Relaxed structures: HfSn2Se6

Biaxial strain was applied to a sheet of HfSn2Se6 in its plane. Positive strain is tensile. Only the atoms relaxed in the strained cells.

A sheet of HfSn2Se6, relaxed in PBEsol (GPAW):
9
Lattice="10.0455 -0.0029 0 -0.7052 3.7004 0 0 0 16.1921" pbc="T T F"
Se 1.024 0.195 6.52
Se 7.556 1.44 6.5
Se 3.921 2.665 6.522
Sn 3.219 0.613 8.114
Hf -0.353 1.85 8.096
Sn 6.122 3.084 8.078
Se 5.419 1.033 9.67
Se 1.785 2.258 9.692
Se 8.316 3.502 9.672

A sheet of HfSn2Se6, -0.75% biaxial strain in its plane, relaxed in PBEsol (GPAW):
9
Lattice="9.9703 -0.0029 0 -0.6999 3.6727 0 0 0 16.1921" pbc="T T F"
Se 1.018 0.194 6.508
Se 7.5 1.429 6.487
Se 3.891 2.645 6.513
Sn 3.193 0.609 8.116
Hf -0.35 1.836 8.096
Sn 6.077 3.061 8.076
Se 5.379 1.025 9.679
Se 1.77 2.24 9.705
Se 8.253 3.476 9.684

A sheet of HfSn2Se6, +0.75% biaxial strain in its plane, relaxed in PBEsol (GPAW):
9
Lattice="10.1209 -0.003 0 -0.7105 3.7282 0 0 0 16.1921" pbc="T T F"
Se 1.031 0.196 6.532
Se 7.611 1.451 6.514
Se 3.951 2.685 6.531
Sn 3.244 0.618 8.112
Hf -0.355 1.864 8.096
Sn 6.167 3.107 8.08
Se 5.46 1.04 9.661
Se 1.799 2.275 9.678
Se 8.38 3.529 9.66

A sheet of HfSn2Se6, +1.5% biaxial strain in its plane, relaxed in PBEsol (GPAW):
9
Lattice="10.1963 -0.003 0 -0.7158 3.756 0 0 0 16.1921" pbc="T T F"
Se 1.038 0.198 6.545
Se 7.667 1.461 6.528
Se 3.981 2.705 6.54
Sn 3.269 0.623 8.11
Hf -0.358 1.878 8.096
Sn 6.211 3.13 8.082
Se 8.443 3.555 9.647
Se 5.499 1.048 9.652
Se 1.813 2.292 9.665
